Relaxed structures from a DFT study of a vacancy on O's site in ZnInGaO4 (R3m); ordered model, (1 Zn + 3 In)-coordinated O site, neutral

They can include metastable forms, forms that only their symmetry keeps from distorting, and reference structures, such as a clean host or a free molecule. Many lattices were held, and may come from another functional.

A supercell with the defect (9 Ga, 9 In, 35 O and 9 Zn atoms), relaxed in r2SCAN:
62
Lattice="-4.9757 -8.6182 0 -9.9514 0 0 3.3171 -3.8303 -8.603" pbc="T T T"
Zn -3.313 -9.574 -8.6
Zn -4.972 -6.7 -8.599
Zn 1.653 -6.697 -8.599
Zn 0.001 -3.837 -8.6
O -3.278 -7.638 -8.077
O -0.041 -7.637 -8.08
O -1.659 -4.835 -8.08
O -8.291 -10.532 -8.047
O -4.981 -10.532 -8.043
O -1.658 -10.538 -8.046
O -6.636 -7.665 -8.043
O -4.98 -4.784 -8.046
O 1.664 -4.784 -8.037
Ga -11.608 -10.536 -6.075
Ga -8.298 -10.537 -6.076
Ga -4.98 -10.536 -6.074
O -9.954 -9.572 -6.105
O -6.642 -9.582 -6.068
O -3.315 -9.574 -6.098
Ga -9.968 -7.658 -6.087
Ga -6.638 -7.664 -6.074
Ga -3.305 -7.654 -6.091
O -8.306 -6.708 -6.099
O -4.972 -6.704 -6.099
Ga -8.292 -4.788 -6.064
Ga -4.976 -4.786 -6.074
Ga -1.664 -4.804 -6.086
O -6.632 -3.831 -6.078
O -3.315 -3.835 -6.105
O -0.011 -3.841 -6.098
O -1.658 -6.704 -6.04
O -9.945 -7.686 -4.113
O -6.636 -7.655 -4.122
O -3.328 -7.667 -4.124
O -8.276 -4.779 -4.109
O -4.973 -4.769 -4.098
O -1.679 -4.769 -4.112
O -6.616 -1.923 -4.099
O -3.341 -1.929 -4.101
O 0.004 -1.92 -4.122
In -6.633 -9.575 -3.054
In -11.611 -6.703 -3.075
In -13.271 -9.573 -3.043
In -9.953 -9.583 -2.999
In -8.296 -6.703 -3.049
In -4.974 -6.707 -3.043
In -9.953 -3.833 -3.049
In -6.619 -3.822 -2.989
In -3.326 -3.827 -2.995
O -11.62 -8.61 -1.98
O -8.282 -8.618 -1.975
O -4.979 -8.621 -1.986
O -6.634 -5.756 -1.974
O -3.315 -5.759 -1.979
O -9.955 -5.748 -1.992
O -8.301 -2.868 -1.974
O -1.653 -2.864 -1.974
Zn -4.975 -2.872 -0.258
Zn -4.976 -8.618 -0.014
Zn -9.954 -5.746 -0.021
Zn -3.319 -5.742 -0.005
Zn -6.632 -0.002 -0.005

A supercell with the defect (25 Ga, 25 In, 99 O and 25 Zn atoms), relaxed in r2SCAN:
174
Lattice="-8.2929 -4.7879 8.603 0 9.5758 8.603 -8.2929 4.7879 -8.603" pbc="T T T"
Ga -9.937 3.838 -6.098
Ga -6.648 3.838 -6.098
O -8.293 4.788 -6.061
Ga -8.293 6.687 -6.098
O -9.959 3.826 -4.13
O -6.627 3.826 -4.13
O -8.293 6.712 -4.13
In -8.293 4.788 -3.074
In -13.262 1.919 -3.045
In -9.949 1.919 -3.046
In -6.636 1.919 -3.046
In -3.323 1.919 -3.045
In -11.606 4.788 -3.046
In -4.98 4.788 -3.046
In -9.949 7.657 -3.046
In -6.636 7.657 -3.046
In -8.293 10.526 -3.045
O -11.606 2.875 -1.982
O -8.293 2.878 -1.988
O -4.979 2.875 -1.982
O -9.946 5.743 -1.988
O -6.639 5.743 -1.988
O -8.293 8.614 -1.982
Zn -13.269 0.001 0.004
Zn -3.316 0.001 0.004
Zn -14.927 2.871 0.004
Zn -11.605 2.876 -0.01
Zn -8.293 2.874 -0.014
Zn -4.98 2.876 -0.01
Zn -1.658 2.871 0.004
Zn -9.95 5.745 -0.014
Zn -6.635 5.745 -0.014
Zn -8.293 8.613 -0.01
Zn -9.95 11.491 0.004
Zn -6.635 11.491 0.004
O -13.261 1.92 0.555
O -9.949 1.912 0.556
O -6.636 1.912 0.556
O -3.325 1.92 0.555
O -11.612 4.792 0.557
O -8.293 4.788 0.556
O -4.973 4.792 0.557
O -9.956 7.661 0.557
O -6.63 7.661 0.557
O -8.293 10.525 0.555
Ga -11.61 -0.96 2.53
Ga -8.293 -0.964 2.542
Ga -4.976 -0.96 2.53
O -13.275 -0.005 2.487
O -9.949 -0.002 2.523
O -6.636 -0.002 2.523
O -3.31 -0.005 2.487
Ga -13.269 1.915 2.524
Ga -9.95 1.915 2.528
Ga -6.635 1.915 2.528
Ga -3.316 1.915 2.524
O -14.935 2.87 2.487
O -11.608 2.874 2.513
O -8.293 2.873 2.513
O -4.977 2.874 2.513
O -1.65 2.87 2.487
Ga -14.929 4.789 2.53
Ga -11.61 4.79 2.528
Ga -8.293 4.788 2.529
Ga -4.975 4.79 2.528
Ga -1.656 4.789 2.53
O -13.269 5.749 2.523
O -9.951 5.745 2.513
O -6.634 5.745 2.513
O -3.316 5.749 2.523
Ga -13.274 7.664 2.543
Ga -9.952 7.66 2.528
Ga -6.633 7.66 2.528
Ga -3.311 7.664 2.543
O -11.613 8.617 2.523
O -8.293 8.616 2.514
O -4.972 8.617 2.523
Ga -11.612 10.535 2.53
Ga -8.293 10.534 2.524
Ga -4.973 10.535 2.53
O -9.952 11.499 2.487
O -6.633 11.499 2.488
O -11.614 -0.954 4.483
O -8.293 -0.982 4.501
O -4.971 -0.954 4.483
O -13.272 1.913 4.474
O -9.95 1.916 4.484
O -6.635 1.916 4.483
O -3.314 1.913 4.474
O -14.927 4.782 4.483
O -11.609 4.789 4.484
O -8.293 4.788 4.484
O -4.976 4.789 4.484
O -1.659 4.782 4.483
O -13.29 7.673 4.502
O -9.951 7.66 4.484
O -6.634 7.66 4.484
O -3.295 7.673 4.502
O -11.605 10.536 4.483
O -8.293 10.537 4.474
O -4.981 10.536 4.483
In -8.293 -2.885 5.617
In -9.952 0.002 5.555
In -6.634 0.002 5.554
In -11.611 2.872 5.554
In -8.293 2.874 5.559
In -4.974 2.872 5.554
In -13.268 5.744 5.555
In -9.95 5.745 5.559
In -6.635 5.745 5.559
In -3.318 5.745 5.555
In -14.939 8.625 5.619
In -11.609 8.618 5.555
In -8.293 8.619 5.555
In -4.976 8.618 5.555
In -1.646 8.625 5.62
O -9.964 -1.908 6.63
O -6.621 -1.908 6.63
O -11.612 0.96 6.619
O -8.293 0.959 6.619
O -4.973 0.96 6.619
O -13.268 3.827 6.619
O -9.952 3.83 6.622
O -6.633 3.83 6.622
O -3.317 3.827 6.619
O -14.927 6.688 6.631
O -11.609 6.702 6.619
O -8.293 6.704 6.622
O -4.976 6.702 6.619
O -1.658 6.688 6.631
O -13.256 9.584 6.631
O -9.948 9.577 6.619
O -6.637 9.577 6.619
O -3.329 9.584 6.631
Zn -11.607 0.963 8.594
Zn -8.293 0.965 8.59
Zn -4.978 0.963 8.594
Zn -13.263 3.83 8.594
Zn -9.95 3.831 8.596
Zn -6.635 3.831 8.596
Zn -3.322 3.83 8.594
Zn -11.604 6.7 8.591
Zn -8.293 6.702 8.596
Zn -4.982 6.7 8.591
Zn -9.948 9.572 8.594
Zn -6.637 9.572 8.594
O -8.293 -2.919 9.117
O -14.966 8.641 9.117
O -1.619 8.641 9.117
O -9.947 0.006 9.163
O -6.638 0.006 9.163
O -11.606 2.875 9.169
O -8.293 2.875 9.167
O -4.979 2.875 9.169
O -13.261 5.746 9.163
O -9.949 5.745 9.167
O -6.636 5.745 9.167
O -3.324 5.746 9.163
O -11.607 8.612 9.163
O -8.293 8.614 9.169
O -4.979 8.612 9.163
O -8.293 0.967 11.137
Ga -8.293 2.879 11.142
O -9.946 3.834 11.128
O -6.639 3.833 11.129
Ga -9.946 5.743 11.142
Ga -6.639 5.743 11.142
O -11.602 6.698 11.137
O -8.293 6.697 11.129
O -4.984 6.698 11.137
O -8.293 2.893 13.119
O -9.934 5.736 13.118
O -6.651 5.736 13.118
Zn -8.293 4.788 16.942

A supercell with the defect (9 Ga, 9 In, 35 O and 9 Zn atoms), relaxed in HSE06:
62
Lattice="-4.9688 -8.6062 0 -9.9376 0 0 3.3125 -3.825 -8.6122" pbc="T T T"
O -3.279 -7.631 -8.072
O -0.034 -7.628 -8.075
O -1.655 -4.82 -8.075
O -8.279 -10.517 -8.045
O -4.971 -10.517 -8.04
O -1.654 -10.522 -8.043
O -6.625 -7.651 -8.04
O -4.971 -4.776 -8.043
O 1.663 -4.776 -8.035
Ga -11.59 -10.52 -6.075
Ga -8.284 -10.521 -6.077
Ga -4.971 -10.521 -6.074
O -9.938 -9.558 -6.097
O -6.631 -9.567 -6.069
O -3.309 -9.56 -6.092
Ga -6.627 -7.652 -6.074
Ga -9.951 -7.646 -6.086
Ga -3.301 -7.644 -6.088
O -8.292 -6.697 -6.092
O -4.964 -6.693 -6.092
Ga -8.278 -4.78 -6.064
Ga -4.968 -4.778 -6.074
Ga -1.66 -4.795 -6.085
O -6.621 -3.824 -6.075
O -3.309 -3.829 -6.097
O -0.008 -3.834 -6.091
O -1.655 -6.694 -6.047
O -9.931 -7.67 -4.111
O -3.319 -7.654 -4.121
O -6.625 -7.645 -4.121
O -8.263 -4.771 -4.107
O -4.965 -4.762 -4.098
O -1.671 -4.766 -4.111
O -6.606 -1.919 -4.099
O -3.332 -1.924 -4.102
O 0.004 -1.915 -4.121
In -13.251 -9.559 -3.05
In -6.622 -9.561 -3.058
In -11.592 -6.693 -3.075
In -8.282 -6.693 -3.055
In -9.937 -3.827 -3.055
In -9.937 -9.566 -3.013
In -4.966 -6.697 -3.049
In -6.608 -3.816 -2.997
In -3.316 -3.823 -3.011
O -11.601 -8.599 -1.992
O -8.27 -8.606 -1.988
O -4.97 -8.607 -1.996
O -9.938 -5.738 -2.001
O -6.622 -5.747 -1.986
O -3.309 -5.749 -1.991
O -8.287 -2.863 -1.986
O -1.65 -2.86 -1.987
Zn -4.968 -2.868 -0.233
Zn -11.591 -8.608 -0.01
Zn -4.968 -8.605 -0.015
Zn -9.938 -5.737 -0.02
Zn -6.62 -5.735 -0.002
Zn -3.314 -5.732 -0.009
Zn -8.277 -2.864 -0.001
Zn -1.661 -2.862 -0.001
Zn -3.31 -0.006 -0.002

A supercell with the defect (9 Ga, 9 In, 35 O and 9 Zn atoms), relaxed in PBEsol:
62
Lattice="-4.9748 -8.6167 0 -9.9497 0 0 3.3166 -3.8296 -8.5971" pbc="T T T"
Zn -3.311 -9.573 -8.594
Zn -4.971 -6.696 -8.593
Zn 1.656 -6.693 -8.593
Zn 0.005 -3.834 -8.594
O -3.281 -7.639 -8.073
O -0.035 -7.636 -8.078
O -1.657 -4.827 -8.077
O -8.288 -10.529 -8.041
O -4.978 -10.529 -8.037
O -1.656 -10.535 -8.04
O -6.633 -7.662 -8.037
O -4.977 -4.781 -8.04
O 1.666 -4.781 -8.032
Ga -11.604 -10.534 -6.069
Ga -8.295 -10.534 -6.071
Ga -4.977 -10.534 -6.068
O -9.951 -9.569 -6.096
O -6.64 -9.579 -6.059
O -3.312 -9.571 -6.09
Ga -9.963 -7.656 -6.078
Ga -6.635 -7.661 -6.067
Ga -3.305 -7.653 -6.081
O -8.304 -6.706 -6.095
O -4.969 -6.701 -6.091
Ga -8.289 -4.787 -6.059
Ga -4.974 -4.784 -6.068
Ga -1.662 -4.801 -6.078
O -6.63 -3.83 -6.066
O -3.312 -3.834 -6.096
O -0.009 -3.84 -6.094
O -1.656 -6.702 -6.047
O -9.943 -7.68 -4.106
O -6.634 -7.651 -4.115
O -3.323 -7.663 -4.115
O -8.277 -4.779 -4.102
O -4.971 -4.763 -4.088
O -1.674 -4.771 -4.105
O -6.61 -1.924 -4.089
O -3.34 -1.929 -4.093
O 0.007 -1.92 -4.115
In -6.629 -9.572 -3.05
In -11.607 -6.701 -3.062
In -13.267 -9.571 -3.037
In -9.949 -9.573 -3.001
In -8.293 -6.701 -3.041
In -4.972 -6.704 -3.036
In -9.95 -3.832 -3.041
In -6.624 -3.825 -2.992
In -3.316 -3.83 -2.998
O -11.616 -8.61 -1.976
O -8.279 -8.618 -1.972
O -4.976 -8.618 -1.982
O -6.63 -5.752 -1.969
O -3.314 -5.756 -1.974
O -9.951 -5.746 -1.985
O -8.296 -2.867 -1.969
O -1.653 -2.862 -1.971
Zn -4.973 -2.87 -0.208
Zn -11.606 -8.617 -0.005
Zn -4.973 -8.615 -0.012
Zn -9.95 -5.743 -0.016
Zn -3.317 -5.741 -0.004
